YCrB3C (Pbam)

The starting structure is that of TbMoB4 (Pbam), with Mo replaced by Cr, the B on one of its sites replaced by C, and Tb replaced by Y.

VASP relaxed the atoms and the lattice in PBE, with PBE PAW potentials (B, C, Cr_pv, Y_sv), a 520 eV cutoff, Gaussian smearing of 0.1 eV and 5×3×8 k-points along the computed cell's own vectors. The spins are collinear and spin–orbit coupling is left out, so no moment has an orbital part. An atom's moment is the part within a sphere round it, so the atoms' moments needn't add up to the cell's. In a test, such moments on V to Ni lay typically 0.2 to 0.4 μB from measured ordered moments. In a test, a search of spin orders like the one below ended with antiparallel spins for three in four known antiferromagnets, and with parallel ones for seven in eight ferromagnets.

Computing times, on virtual CPUs of a shared server
Method | k-points | Work | Runs | Total CPU time
PBE (VASP) | 5×3×8 | 1 cell of 24 atoms, relaxed | 7 | 4 h
A total includes any relaxation, mostly from another method's geometry, and further runs for band edges, spin states, other properties or references, whose cells and meshes can differ.

The PBE formation energy is against the pure elements, each relaxed by the same method, and has no fitted corrections. In a test on known compounds, such values lay typically 0.05 eV per atom from measured enthalpies, and over 0.18 in one case of ten. It doesn't show whether the crystal is stable against other compounds.

Property | Method and value
Net spin moment of the 24-atom cell | PBE gives 0.00 μB
Formation energy | PBE gives −0.446 eV/atom
Volume | PBE gives 9.33 Å³ per atom

In PBE the state given has antiparallel spins that cancel, and no gap or one of under 0.1 eV. Its spins started with sizes of 3 μB on Cr. The crystal was first relaxed from a start with parallel spins, and two other patterns of signs were then tried at that geometry. The lower lay 5 meV per atom of Cr below the first state, so it was relaxed in its turn and is the one given. The first had parallel spins, with a net moment of 1.73 μB for this cell. So small a difference leaves the true order open. The relaxation kept the symmetry of the atoms and their starting spins. Any distortions of under 0.02 Å were then averaged out.

The crystal is orthorhombic (Pbam). Its 24-atom cell in extended XYZ format, in Å:
24
Lattice="5.7793 0 0 0 11.0637 0 0 0 3.5008" pbc="T T T"
B 4.976 0.398 1.75
B 0.804 10.665 1.75
B 2.086 5.133 1.75
B 3.693 5.93 1.75
B 5.126 5.011 1.75
B 0.653 6.052 1.75
B 2.237 0.52 1.75
B 3.543 10.543 1.75
B 5.632 3.379 1.75
B 0.147 7.684 1.75
B 2.743 2.152 1.75
B 3.037 8.911 1.75
C 4.563 2.037 1.75
C 1.216 9.027 1.75
C 1.673 3.495 1.75
C 4.106 7.569 1.75
Cr 3.616 0.95 0
Cr 2.163 10.114 0
Cr 0.726 4.582 0
Cr 5.053 6.482 0
Y 3.617 3.876 0
Y 2.162 7.188 0
Y 0.728 1.656 0
Y 5.052 9.408 0

Spin moments in μB, in the same order of atoms:
PBE: 0.00 0.00 0.00 0.00 0.01 0.01 −0.01 −0.01 0.00 0.00 0.00 0.00 −0.01 −0.01 0.01 0.01 0.55 0.55 −0.55 −0.55 0.01 0.01 −0.01 −0.01